Relaxed structures: Sc7AlN8

In Sc7AlN8, one N atom in 16 (site 1 of 4) was replaced by C, O or P. All runs used one cell of 32 atoms, in which the atoms and the lattice relaxed.

Sc7AlN8 (Pmmm), relaxed in r2SCAN (our DFT code):
{"group": "Pmmm", "cell": {"a": 3.148, "b": 6.29, "c": 8.908}, "sites": [["Al", "1f", 0.5, 0.5, 0], ["N", "2m", 0, 0.2634, 0], ["N", "2n", 0, 0.2512, 0.5], ["N", "2s", 0.5, 0, 0.247], ["N", "2t", 0.5, 0.5, 0.2419], ["Sc", "1b", 0.5, 0, 0], ["Sc", "1d", 0.5, 0, 0.5], ["Sc", "1h", 0.5, 0.5, 0.5], ["Sc", "4u", 0, 0.253, 0.2458]]}

Sc7AlN8 (Pmmm), relaxed in PBEsol (our DFT code):
{"group": "Pmmm", "cell": {"a": 3.13, "b": 6.249, "c": 8.856}, "sites": [["Al", "1f", 0.5, 0.5, 0], ["N", "2m", 0, 0.2626, 0], ["N", "2n", 0, 0.2509, 0.5], ["N", "2s", 0.5, 0, 0.2474], ["N", "2t", 0.5, 0.5, 0.2431], ["Sc", "1b", 0.5, 0, 0], ["Sc", "1d", 0.5, 0, 0.5], ["Sc", "1h", 0.5, 0.5, 0.5], ["Sc", "4u", 0, 0.2527, 0.2464]]}

Sc7AlN8 (Pmmm), relaxed in SOGGA (VASP):
{"group": "Pmmm", "cell": {"a": 3.128, "b": 6.247, "c": 8.852}, "sites": [["Al", "1f", 0.5, 0.5, 0], ["N", "2m", 0, 0.2629, 0], ["N", "2n", 0, 0.2509, 0.5], ["N", "2s", 0.5, 0, 0.2474], ["N", "2t", 0.5, 0.5, 0.243], ["Sc", "1b", 0.5, 0, 0], ["Sc", "1d", 0.5, 0, 0.5], ["Sc", "1h", 0.5, 0.5, 0.5], ["Sc", "4u", 0, 0.2527, 0.2465]]}

Sc7AlN8 (Pmmm), relaxed in r2SCAN+D3(BJ)-ATM (our DFT code):
{"group": "Pmmm", "cell": {"a": 3.141, "b": 6.275, "c": 8.886}, "sites": [["Al", "1f", 0.5, 0.5, 0], ["N", "2m", 0, 0.2635, 0], ["N", "2n", 0, 0.2512, 0.5], ["N", "2s", 0.5, 0, 0.2471], ["N", "2t", 0.5, 0.5, 0.2419], ["Sc", "1b", 0.5, 0, 0], ["Sc", "1d", 0.5, 0, 0.5], ["Sc", "1h", 0.5, 0.5, 0.5], ["Sc", "4u", 0, 0.253, 0.2459]]}

Sc7AlN8 (Pmmm), relaxed in HSE06 (our DFT code):
{"group": "Pmmm", "cell": {"a": 3.141, "b": 6.276, "c": 8.891}, "sites": [["Al", "1f", 0.5, 0.5, 0], ["N", "2m", 0, 0.2629, 0], ["N", "2n", 0, 0.2512, 0.5], ["N", "2s", 0.5, 0, 0.2469], ["N", "2t", 0.5, 0.5, 0.2421], ["Sc", "1b", 0.5, 0, 0], ["Sc", "1d", 0.5, 0, 0.5], ["Sc", "1h", 0.5, 0.5, 0.5], ["Sc", "4u", 0, 0.2531, 0.2456]]}

C substituting for N (site 1 of 4) in Sc7AlN8 (Pmmm), 1 in 16, relaxed in r2SCAN (our DFT code):
{"group": "Fmm2", "cell": {"a": 6.312, "b": 17.903, "c": 12.59}, "sites": [["Al", "8d", 0.2464, 0, 0.2486], ["C", "4a", 0, 0, 0.632], ["N", "4a", 0, 0, 0.1319], ["N", "4a", 0, 0, 0.365], ["N", "4a", 0, 0, 0.8698], ["N", "8c", 0, 0.2498, 0.1254], ["N", "8c", 0, 0.25, 0.8747], ["N", "16e", 0.2486, 0.1229, 0.2506], ["N", "16e", 0.2492, 0.1242, 0.9997], ["Sc", "8b", 0.25, 0.25, 0.2505], ["Sc", "8b", 0.25, 0.25, 0.4998], ["Sc", "8c", 0, 0.1228, 0.8736], ["Sc", "8c", 0, 0.1231, 0.3738], ["Sc", "8c", 0, 0.1232, 0.1266], ["Sc", "8c", 0, 0.1245, 0.6267], ["Sc", "8d", 0.2498, 0, 0.0004]]}

C substituting for N (site 1 of 4) in Sc7AlN8 (Pmmm), 1 in 16, relaxed in PBEsol (our DFT code):
{"group": "Fmm2", "cell": {"a": 6.274, "b": 17.79, "c": 12.509}, "sites": [["Al", "8d", 0.2471, 0, 0.2488], ["C", "4a", 0, 0, 0.6313], ["N", "4a", 0, 0, 0.1313], ["N", "4a", 0, 0, 0.3656], ["N", "4a", 0, 0, 0.8698], ["N", "8c", 0, 0.2498, 0.1252], ["N", "8c", 0, 0.25, 0.3748], ["N", "16e", 0.2487, 0.1233, 0.2506], ["N", "16e", 0.2492, 0.1243, 0.9998], ["Sc", "8b", 0.25, 0.25, 0.2505], ["Sc", "8b", 0.25, 0.25, 0.4998], ["Sc", "8c", 0, 0.1231, 0.8738], ["Sc", "8c", 0, 0.1234, 0.3739], ["Sc", "8c", 0, 0.1234, 0.1265], ["Sc", "8c", 0, 0.1248, 0.6266], ["Sc", "8d", 0.2497, 0, 0.0003]]}

C substituting for N (site 1 of 4) in Sc7AlN8 (Pmmm), 1 in 16, relaxed in SOGGA (VASP):
{"group": "Fmm2", "cell": {"a": 6.273, "b": 17.78, "c": 12.505}, "sites": [["Al", "8d", 0.247, 0, 0.2488], ["C", "4a", 0, 0, 0.6313], ["N", "4a", 0, 0, 0.1314], ["N", "4a", 0, 0, 0.3656], ["N", "4a", 0, 0, 0.8697], ["N", "8c", 0, 0.2498, 0.1253], ["N", "8c", 0, 0.25, 0.3748], ["N", "16e", 0.2487, 0.1232, 0.2506], ["N", "16e", 0.2492, 0.1244, 0.9998], ["Sc", "8b", 0.25, 0.25, 0.2505], ["Sc", "8b", 0.25, 0.25, 0.4999], ["Sc", "8c", 0, 0.1231, 0.8738], ["Sc", "8c", 0, 0.1234, 0.1265], ["Sc", "8c", 0, 0.1234, 0.374], ["Sc", "8c", 0, 0.1247, 0.6266], ["Sc", "8d", 0.2497, 0, 0.0002]]}

C substituting for N (site 1 of 4) in Sc7AlN8 (Pmmm), 1 in 16, relaxed in r2SCAN+D3(BJ)-ATM (our DFT code):
{"group": "Fmm2", "cell": {"a": 6.297, "b": 17.854, "c": 12.56}, "sites": [["Al", "8d", 0.2465, 0, 0.7513], ["C", "4a", 0, 0, 0.368], ["N", "4a", 0, 0, 0.1303], ["N", "4a", 0, 0, 0.635], ["N", "4a", 0, 0, 0.8681], ["N", "8c", 0, 0.2498, 0.8746], ["N", "8c", 0, 0.25, 0.1253], ["N", "16e", 0.2487, 0.1228, 0.7494], ["N", "16e", 0.2493, 0.1242, 0.0003], ["Sc", "8b", 0.25, 0.25, 0.0002], ["Sc", "8b", 0.25, 0.25, 0.2495], ["Sc", "8c", 0, 0.1229, 0.1264], ["Sc", "8c", 0, 0.1232, 0.6262], ["Sc", "8c", 0, 0.1232, 0.8734], ["Sc", "8c", 0, 0.1245, 0.3733], ["Sc", "8d", 0.2497, 0, 0.9997]]}

C substituting for N (site 1 of 4) in Sc7AlN8 (Pmmm), 1 in 16, relaxed in HSE06 (our DFT code):
{"group": "Fmm2", "cell": {"a": 6.298, "b": 17.868, "c": 12.561}, "sites": [["Al", "8d", 0.2458, 0, 0.2485], ["C", "4a", 0, 0, 0.6323], ["N", "4a", 0, 0, 0.1318], ["N", "4a", 0, 0, 0.3653], ["N", "4a", 0, 0, 0.8704], ["N", "8c", 0, 0.2498, 0.1254], ["N", "8c", 0, 0.2499, 0.8747], ["N", "16e", 0.2486, 0.123, 0.2506], ["N", "16e", 0.2493, 0.1241, 0.9997], ["Sc", "8b", 0.25, 0.25, 0.2505], ["Sc", "8b", 0.25, 0.25, 0.4997], ["Sc", "8c", 0, 0.1228, 0.8734], ["Sc", "8c", 0, 0.1231, 0.3737], ["Sc", "8c", 0, 0.1232, 0.1266], ["Sc", "8c", 0, 0.1246, 0.6267], ["Sc", "8d", 0.2496, 0, 0.0003]]}

O substituting for N (site 1 of 4) in Sc7AlN8 (Pmmm), 1 in 16, relaxed in r2SCAN (our DFT code):
{"group": "Fmm2", "cell": {"a": 6.305, "b": 17.729, "c": 12.602}, "sites": [["Al", "8d", 0.2333, 0, 0.2571], ["N", "4a", 0, 0, 0.1329], ["N", "4a", 0, 0, 0.369], ["N", "4a", 0, 0, 0.8676], ["N", "8c", 0, 0.2492, 0.626], ["N", "8c", 0, 0.25, 0.3737], ["N", "16e", 0.2492, 0.118, 0.7494], ["N", "16e", 0.2492, 0.1231, 0.5002], ["O", "4a", 0, 0, 0.6236], ["Sc", "8b", 0.25, 0.25, 0.2498], ["Sc", "8b", 0.25, 0.25, 0.5], ["Sc", "8c", 0, 0.1231, 0.1261], ["Sc", "8c", 0, 0.1233, 0.8728], ["Sc", "8c", 0, 0.124, 0.6258], ["Sc", "8c", 0, 0.1245, 0.3747], ["Sc", "8d", 0.2459, 0, 0.9983]]}

O substituting for N (site 1 of 4) in Sc7AlN8 (Pmmm), 1 in 16, relaxed in PBEsol (our DFT code):
{"group": "Fmm2", "cell": {"a": 6.262, "b": 17.638, "c": 12.513}, "sites": [["Al", "8d", 0.2363, 0, 0.7439], ["N", "4a", 0, 0, 0.1321], ["N", "4a", 0, 0, 0.6302], ["N", "4a", 0, 0, 0.8678], ["N", "8c", 0, 0.2492, 0.3742], ["N", "8c", 0, 0.25, 0.126], ["N", "16e", 0.2491, 0.1189, 0.2506], ["N", "16e", 0.2492, 0.1232, 0.4998], ["O", "4a", 0, 0, 0.3737], ["Sc", "8b", 0.25, 0.25, 0.0001], ["Sc", "8b", 0.25, 0.25, 0.2502], ["Sc", "8c", 0, 0.1234, 0.8741], ["Sc", "8c", 0, 0.1238, 0.127], ["Sc", "8c", 0, 0.1244, 0.3743], ["Sc", "8c", 0, 0.1245, 0.6254], ["Sc", "8d", 0.2457, 0, 0.002]]}

O substituting for N (site 1 of 4) in Sc7AlN8 (Pmmm), 1 in 16, relaxed in SOGGA (VASP):
{"group": "Fmm2", "cell": {"a": 6.259, "b": 17.635, "c": 12.507}, "sites": [["Al", "8d", 0.2369, 0, 0.2559], ["N", "4a", 0, 0, 0.1323], ["N", "4a", 0, 0, 0.3698], ["N", "4a", 0, 0, 0.8677], ["N", "8c", 0, 0.2492, 0.6258], ["N", "8c", 0, 0.25, 0.874], ["N", "16e", 0.2491, 0.1189, 0.7494], ["N", "16e", 0.2492, 0.1232, 0.5002], ["O", "4a", 0, 0, 0.6271], ["Sc", "8b", 0.25, 0.25, 0.2499], ["Sc", "8b", 0.25, 0.25, 0.4999], ["Sc", "8c", 0, 0.1234, 0.1259], ["Sc", "8c", 0, 0.1239, 0.873], ["Sc", "8c", 0, 0.1244, 0.3745], ["Sc", "8c", 0, 0.1245, 0.6257], ["Sc", "8d", 0.2456, 0, 0.9979]]}

O substituting for N (site 1 of 4) in Sc7AlN8 (Pmmm), 1 in 16, relaxed in r2SCAN+D3(BJ)-ATM (our DFT code):
{"group": "Fmm2", "cell": {"a": 6.287, "b": 17.689, "c": 12.568}, "sites": [["Al", "8d", 0.2341, 0, 0.2568], ["N", "4a", 0, 0, 0.1329], ["N", "4a", 0, 0, 0.3691], ["N", "4a", 0, 0, 0.8674], ["N", "8c", 0, 0.2492, 0.626], ["N", "8c", 0, 0.25, 0.8738], ["N", "16e", 0.2492, 0.1181, 0.7494], ["N", "16e", 0.2492, 0.1231, 0.5002], ["O", "4a", 0, 0, 0.6246], ["Sc", "8b", 0.25, 0.25, 0.2498], ["Sc", "8b", 0.25, 0.25, 0.5], ["Sc", "8c", 0, 0.1232, 0.1261], ["Sc", "8c", 0, 0.1234, 0.8728], ["Sc", "8c", 0, 0.1241, 0.6258], ["Sc", "8c", 0, 0.1244, 0.3746], ["Sc", "8d", 0.2458, 0, 0.9982]]}

O substituting for N (site 1 of 4) in Sc7AlN8 (Pmmm), 1 in 16, relaxed in HSE06 (our DFT code):
{"group": "Fmm2", "cell": {"a": 6.29, "b": 17.691, "c": 12.572}, "sites": [["Al", "8d", 0.2331, 0, 0.2573], ["N", "4a", 0, 0, 0.1327], ["N", "4a", 0, 0, 0.3694], ["N", "4a", 0, 0, 0.8677], ["N", "8c", 0, 0.2492, 0.6261], ["N", "8c", 0, 0.25, 0.3737], ["N", "16e", 0.2492, 0.123, 0.5002], ["N", "16e", 0.2492, 0.118, 0.7494], ["O", "4a", 0, 0, 0.623], ["Sc", "8b", 0.25, 0.25, 0.2498], ["Sc", "8b", 0.25, 0.25, 0.5], ["Sc", "8c", 0, 0.1231, 0.1261], ["Sc", "8c", 0, 0.1233, 0.8728], ["Sc", "8c", 0, 0.1239, 0.6258], ["Sc", "8c", 0, 0.1245, 0.3746], ["Sc", "8d", 0.2459, 0, 0.9983]]}

P substituting for N (site 1 of 4) in Sc7AlN8 (Pmmm), 1 in 16, relaxed in r2SCAN (our DFT code):
{"group": "Fmm2", "cell": {"a": 6.381, "b": 18.168, "c": 12.695}, "sites": [["Al", "8d", 0.216, 0, 0.7466], ["N", "4a", 0, 0, 0.1216], ["N", "4a", 0, 0, 0.6349], ["N", "4a", 0, 0, 0.8648], ["N", "8c", 0, 0.2487, 0.8755], ["N", "8c", 0, 0.2496, 0.1252], ["N", "16e", 0.245, 0.1258, 0.7483], ["N", "16e", 0.2493, 0.1254, 0.0009], ["P", "4a", 0, 0, 0.359], ["Sc", "8b", 0.25, 0.25, 0.0025], ["Sc", "8b", 0.25, 0.25, 0.2492], ["Sc", "8c", 0, 0.1236, 0.1285], ["Sc", "8c", 0, 0.1245, 0.874], ["Sc", "8c", 0, 0.1265, 0.6267], ["Sc", "8c", 0, 0.1332, 0.3768], ["Sc", "8d", 0.2404, 0, 0.0064]]}

P substituting for N (site 1 of 4) in Sc7AlN8 (Pmmm), 1 in 16, relaxed in PBEsol (our DFT code):
{"group": "Fmm2", "cell": {"a": 6.338, "b": 18.033, "c": 12.611}, "sites": [["Al", "8d", 0.2185, 0, 0.255], ["N", "4a", 0, 0, 0.1341], ["N", "4a", 0, 0, 0.3669], ["N", "4a", 0, 0, 0.8761], ["N", "8c", 0, 0.2486, 0.1246], ["N", "8c", 0, 0.2496, 0.8749], ["N", "16e", 0.2454, 0.1257, 0.2514], ["N", "16e", 0.2491, 0.1254, 0.9988], ["P", "4a", 0, 0, 0.6397], ["Sc", "8b", 0.25, 0.25, 0.2506], ["Sc", "8b", 0.25, 0.25, 0.4976], ["Sc", "8c", 0, 0.1241, 0.8719], ["Sc", "8c", 0, 0.1242, 0.1261], ["Sc", "8c", 0, 0.1265, 0.3737], ["Sc", "8c", 0, 0.1334, 0.6233], ["Sc", "8d", 0.2401, 0, 0.9934]]}

P substituting for N (site 1 of 4) in Sc7AlN8 (Pmmm), 1 in 16, relaxed in SOGGA (VASP):
{"group": "Fmm2", "cell": {"a": 6.335, "b": 18.019, "c": 12.602}, "sites": [["Al", "8d", 0.219, 0, 0.7447], ["N", "4a", 0, 0, 0.1248], ["N", "4a", 0, 0, 0.6328], ["N", "4a", 0, 0, 0.866], ["N", "8c", 0, 0.2485, 0.8752], ["N", "8c", 0, 0.2496, 0.1251], ["N", "16e", 0.2456, 0.1254, 0.7488], ["N", "16e", 0.2491, 0.1253, 0.0013], ["P", "4a", 0, 0, 0.3604], ["Sc", "8b", 0.25, 0.25, 0.0024], ["Sc", "8b", 0.25, 0.25, 0.2495], ["Sc", "8c", 0, 0.124, 0.8738], ["Sc", "8c", 0, 0.1242, 0.128], ["Sc", "8c", 0, 0.1264, 0.6261], ["Sc", "8c", 0, 0.1333, 0.3765], ["Sc", "8d", 0.24, 0, 0.0065]]}

P substituting for N (site 1 of 4) in Sc7AlN8 (Pmmm), 1 in 16, relaxed in r2SCAN+D3(BJ)-ATM (our DFT code):
{"group": "Fmm2", "cell": {"a": 6.364, "b": 18.115, "c": 12.663}, "sites": [["Al", "8d", 0.2168, 0, 0.2537], ["N", "4a", 0, 0, 0.135], ["N", "4a", 0, 0, 0.3654], ["N", "4a", 0, 0, 0.8776], ["N", "8c", 0, 0.2486, 0.1246], ["N", "8c", 0, 0.2496, 0.8748], ["N", "16e", 0.2451, 0.1256, 0.2516], ["N", "16e", 0.2492, 0.1254, 0.9991], ["P", "4a", 0, 0, 0.6407], ["Sc", "8b", 0.25, 0.25, 0.2508], ["Sc", "8b", 0.25, 0.25, 0.4975], ["Sc", "8c", 0, 0.1236, 0.8716], ["Sc", "8c", 0, 0.1244, 0.126], ["Sc", "8c", 0, 0.1264, 0.3734], ["Sc", "8c", 0, 0.1332, 0.6233], ["Sc", "8d", 0.2404, 0, 0.9936]]}

P substituting for N (site 1 of 4) in Sc7AlN8 (Pmmm), 1 in 16, relaxed in HSE06 (our DFT code):
{"group": "Fmm2", "cell": {"a": 6.365, "b": 18.134, "c": 12.666}, "sites": [["Al", "8d", 0.2164, 0, 0.2536], ["N", "4a", 0, 0, 0.1347], ["N", "4a", 0, 0, 0.3653], ["N", "4a", 0, 0, 0.8782], ["N", "8c", 0, 0.2488, 0.1244], ["N", "8c", 0, 0.2496, 0.8747], ["N", "16e", 0.2451, 0.1258, 0.2516], ["N", "16e", 0.2492, 0.1253, 0.9991], ["P", "4a", 0, 0, 0.6408], ["Sc", "8b", 0.25, 0.25, 0.2509], ["Sc", "8b", 0.25, 0.25, 0.4975], ["Sc", "8c", 0, 0.1235, 0.8716], ["Sc", "8c", 0, 0.1244, 0.1261], ["Sc", "8c", 0, 0.1264, 0.3733], ["Sc", "8c", 0, 0.1332, 0.6233], ["Sc", "8d", 0.2402, 0, 0.9937]]}
